Relaxed structures: NaCrS2

In NaCrS2, one Cr atom in 7 was replaced by Co or Ni. All runs used one cell of 28 atoms, in which the atoms and the lattice relaxed.

Co substituting for Cr in NaCrS2 (R-3m), 1 in 7, spin-polarized, relaxed in PBEsol (Quantum ESPRESSO):
{"group": "R-3", "cell": {"a": 9.3, "c": 19.227}, "sites": [["Co", "3a", 0, 0, 0], ["Cr", "18f", 0.0496, 0.2404, 0.6666], ["Na", "3b", 0, 0, 0.5], ["Na", "18f", 0.0446, 0.2382, 0.1674], ["S", "6c", 0, 0, 0.2675], ["S", "18f", 0.0451, 0.2281, 0.9368], ["S", "18f", 0.0486, 0.239, 0.3992]]}

Ni substituting for Cr in NaCrS2 (R-3m), 1 in 7, spin-polarized, relaxed in PBEsol (Quantum ESPRESSO):
{"group": "R-3", "cell": {"a": 9.33, "c": 19.199}, "sites": [["Cr", "18f", 0.0489, 0.8093, 0.6665], ["Na", "3b", 0, 0, 0.5], ["Na", "18f", 0.0465, 0.809, 0.1666], ["Ni", "3a", 0, 0, 0], ["S", "6c", 0, 0, 0.2677], ["S", "18f", 0.0466, 0.8132, 0.9364], ["S", "18f", 0.0484, 0.8096, 0.3992]]}
